Orthorhombic TiLiB from first principles

This crystal was derived from TiCuB (Cmcm) by replacing Cu by Li.

The geometry is from r2SCAN (our DFT code, 500 eV cutoff) under symmetry constraints. Values from the hybrid HSE06 (our DFT code) and PBEsol (our DFT code) follow a separate relaxation.

Computing times, on virtual CPUs of a shared AMD EPYC server
Method | k-points | One run
r2SCAN (our DFT code) | 13×12×12 | 66 s on 1 CPU
PBEsol (our DFT code) | 13×12×12 | 44 s on 1 CPU
r2SCAN+SOC (our DFT code) | 13×12×12 | 76 s on 2 CPUs
HSE06 (our DFT code) | 11×10×10 | 31 s on 8 CPUs
RPA@r2SCAN (VASP) | n/a | not given
One run is the wall time to compute the 6-atom cell from scratch, at fixed geometry with those k-points, plus any analysis of its bands, orbitals and charges, which differs between methods. The RPA's time for a cell covers about twenty starts of its program, on the primitive cell and several k-meshes, which count as one run.

HSE06 tends to make a metal's bands too wide and its moments too large, so a GGA is often nearer to measurement. The density of states is a broadened average over interpolated bands, and can be 20% or more from the value at the Fermi level itself.

The crystal is orthorhombic (Cmcm). Its primitive cell in JSON:
{"lattice_angstrom": [[0.0, 0.0, -2.9819], [0.7823, -3.1947, 0.0], [-7.5573, -3.5437, 0.0]], "species": ["B", "B", "Ti", "Ti", "Li", "Li"], "fractional": [[0.75, 0.5274, 0.9451], [0.25, 0.4726, 0.0549], [0.75, 0.9282, 0.1435], [0.25, 0.0718, 0.8565], [0.75, 0.6969, 0.6063], [0.25, 0.3031, 0.3937]]}

Property | Method and value
Formation energy (eV/atom) | r2SCAN gives −0.384, HSE06 gives −0.398, PBEsol gives −0.381
Volume per atom (Å³) | r2SCAN gives 13.38, HSE06 gives 13.27, PBEsol gives 12.89
Bulk modulus (GPa) | PBEsol gives 51
Density of states at E_F (states/eV per atom) | r2SCAN gives 0.57, HSE06 gives 0.40, PBEsol gives 0.66
Shear modulus (GPa) | PBEsol gives 36
Debye temperature from elasticity (K) | PBEsol gives 504

It has no band gap in r2SCAN, and the states at the Fermi level are mainly Ti d. It has none in HSE06 either.

At 0 K, r2SCAN finds no imaginary vibration at the zone centre. The RPA's numerical error is about 5 meV per atom in a crystal with a clear gap and 15 in one without, or at times three times that, so it doesn't resolve smaller differences. In RPA@r2SCAN (VASP), at the r2SCAN geometry, this crystal's formation energy from the elements is −0.332 eV/atom.